Relaxed structures: SiC

Shear strain was applied to SiC between [001] and [110]. The strain is the decrease of the right angle between them, in hundredths of a radian. Only the atoms relaxed in the strained cells.

SiC (F-43m), +1.2% shear strain between [001] and [110], relaxed in PBE (GPAW):
{"group": "Cm", "cell": {"a": 5.342, "b": 3.102, "c": 3.102, "beta": 124.81}, "sites": [["C", "2a", 0.25, 0.5, 0.2508], ["Si", "2a", 0, 0, 0.9992]]}

SiC (F-43m), +2.4% shear strain between [001] and [110], relaxed in PBE (GPAW):
{"group": "Cm", "cell": {"a": 5.312, "b": 3.102, "c": 3.102, "beta": 124.35}, "sites": [["C", "2a", 0.2499, 0.5, 0.2515], ["Si", "2a", 0.0001, 0, 0.9985]]}

SiC (F-43m), +3.6% shear strain between [001] and [110], relaxed in PBE (GPAW):
{"group": "Cm", "cell": {"a": 5.281, "b": 3.102, "c": 3.102, "beta": 123.88}, "sites": [["C", "2a", 0.2498, 0.5, 0.2523], ["Si", "2a", 0.0002, 0, 0.9977]]}
